BaPt4Al (F-43m)

BaPt4Al was derived from BaPt4In (F-43m) by replacing In by Al.

How was it computed?
Our DFT code relaxed the cell in r2SCAN, with our DFT code's soft PAW datasets, plane waves to 500 eV, Gaussian smearing of 0.1 eV. A copy was also relaxed with the hybrid HSE06 (our DFT code), PBEsol (our DFT code) and r2SCAN+SOC (our DFT code).

Computing times, on virtual CPUs of a shared AMD EPYC server
Method | k-points | One run
r2SCAN (our DFT code) | 8×8×8 | 52 s on 1 CPU
PBEsol (our DFT code) | 8×8×8 | 30 s on 1 CPU
r2SCAN+SOC (our DFT code) | 8×8×8 | 80 s on 1 CPU
SCAN+rVV10 (VASP) | 8×8×8 | not given
HSE06 (our DFT code) | 7×7×7 | 58 s on 6 CPUs
RPA@r2SCAN (VASP) | n/a | not given
One run is the wall time to compute the 6-atom cell from scratch, at fixed geometry with those k-points, plus any analysis of its bands, orbitals and charges, which differs between methods. The RPA's time for a cell covers about twenty starts of its program, on the primitive cell and several k-meshes, which count as one run.

A machine-learned potential finds that this structure, once disturbed, distorts and gains at least 132 meV per atom. HSE06 tends to make a metal's bands too wide and its moments too large, so a GGA is often nearer to measurement. The density of states is a broadened average over interpolated bands, and can be 20% or more from the value at the Fermi level itself.

Where are the atoms?
The crystal is cubic (F-43m). Its primitive cell in POSCAR format:
BaPt4Al
1.0
0 3.8623 3.8623
3.8623 0 3.8623
3.8623 3.8623 0
Al Ba Pt
1 1 4
Direct
0.75 0.75 0.75
0 0 0
0.3761 0.8717 0.3761
0.3761 0.3761 0.8717
0.3761 0.3761 0.3761
0.8717 0.3761 0.3761

What does the calculation predict?
Property | r2SCAN | HSE06 | PBEsol | r2SCAN+SOC
Formation energy (eV/atom) | −0.487 | −0.562 | −0.465 | −0.442
Volume per atom (Å³) | 19.20 | 19.01 | 18.69 | 19.15
Density of states at E_F (states/eV per atom) | 0.31 | 0.26 | 0.32 | 0.36
Highest phonon at Γ (cm⁻¹) | 207 | 213 | 218 | n/a

It has no band gap in r2SCAN, and the states at the Fermi level are mainly Pt d. It has none in HSE06 either.

What is known of its stability?
At 0 K, r2SCAN finds it unstable, with imaginary vibration at the zone centre (down to 88i cm⁻¹). The RPA's numerical error is about 5 meV per atom in a crystal with a clear gap and 15 in one without, or at times three times that, so it doesn't resolve smaller differences. In RPA@r2SCAN (VASP), at the r2SCAN geometry, this crystal's formation energy from the elements is −0.493 eV/atom.